HfRuSi (P-6m2)

HfRuSi was built from NbRuGe (P-6m2) by replacing Nb by Hf, then replacing Ge by Si.

r2SCAN: meta-GGA DFT (our DFT code), gave the structure
HSE06: hybrid DFT (our DFT code), relaxed for itself
PBEsol: plane-wave DFT (our DFT code), relaxed for itself

Computing times, on virtual CPUs of a shared AMD EPYC server
Method | k-points | One run
r2SCAN (our DFT code) | 10×10×12 | 34 s on 1 CPU
r2SCAN (GPAW) | 10×10×12 | not given
PBEsol (our DFT code) | 10×10×12 | 26 s on 1 CPU
r2SCAN+SOC (our DFT code) | 10×10×12 | 60 s on 1 CPU
MS-B86bl (VASP) | 10×10×12 | not given
HSE06 (our DFT code) | 10×10×11 | 38 s on 4 CPUs
RPA@r2SCAN (VASP) | n/a | not given
PBEsol+DMFT (w2dynamics) | 20×18×18 | not given
One run is the wall time to compute the 3-atom cell from scratch, at fixed geometry with those k-points, plus any analysis of its bands, orbitals and charges, which differs between methods. The RPA's time for a cell covers about twenty starts of its program, on the primitive cell and several k-meshes, which count as one run. DMFT's k-points and times are for primitive cells, which can have fewer atoms, and one run covers its bands and all the iterations of its loop.

A machine-learned potential finds that this structure, once disturbed, distorts and gains at least 15 meV per atom. HSE06 tends to make a metal's bands too wide and its moments too large, so a GGA is often nearer to measurement. The density of states is a broadened average over interpolated bands, and can be 20% or more from the value at the Fermi level itself. The k-mesh alone can make changes of about 3% in the density of states, so its trend here is hardly resolved.

Hexagonal, P-6m2 (No. 187), with a = 4.205 Å, c = 3.120 Å
Si 1f (2/3, 1/3, 1/2)
Hf 1a (0, 0, 0)
Ru 1d (1/3, 2/3, 1/2)

Formation energy (eV/atom): r2SCAN gives −0.720, HSE06 gives −0.817, PBEsol gives −0.719
Volume per atom (Å³): r2SCAN gives 15.93, HSE06 gives 15.86, PBEsol gives 15.67
Bulk modulus (GPa): PBEsol gives 200
Density of states within 0.4 eV of E_F (states/eV per atom): r2SCAN gives 0.62, HSE06 gives 0.46, PBEsol gives 0.68
Shear modulus (GPa): PBEsol gives 67
Debye temperature from elasticity (K): PBEsol gives 332

It has no band gap in r2SCAN, and the states at the Fermi level are mainly Hf d and Ru d. It has none in HSE06 either. The machine-learned potential MACE-MPA-0 disagrees on the shear modulus, giving 41 GPa. Dynamical mean-field theory (PBEsol+DMFT in w2dynamics; U = 4.7 eV and J = 0.62 eV on Ru d) describes the paramagnet at 600 K. Such results depend on U and J. The paramagnet is a Fermi liquid. It has a mass enhancement of 1.1 and no large unscreened d moment.

A sample of this composition has been made, with a cell that fits P-62m (quoted by Volkova et al., 2012).

At 0 K, PBEsol finds no imaginary vibration at the zone centre, though the machine-learned potential MACE-MPA-0 finds it unstable, with imaginary vibration in a supercell of 48 atoms (down to 100i cm⁻¹). The RPA's numerical error is about 5 meV per atom in a crystal with a clear gap and 15 in one without, or at times three times that, so it doesn't resolve smaller differences. In RPA@r2SCAN (VASP), at the r2SCAN geometry, this crystal's formation energy from the elements is −0.635 eV/atom.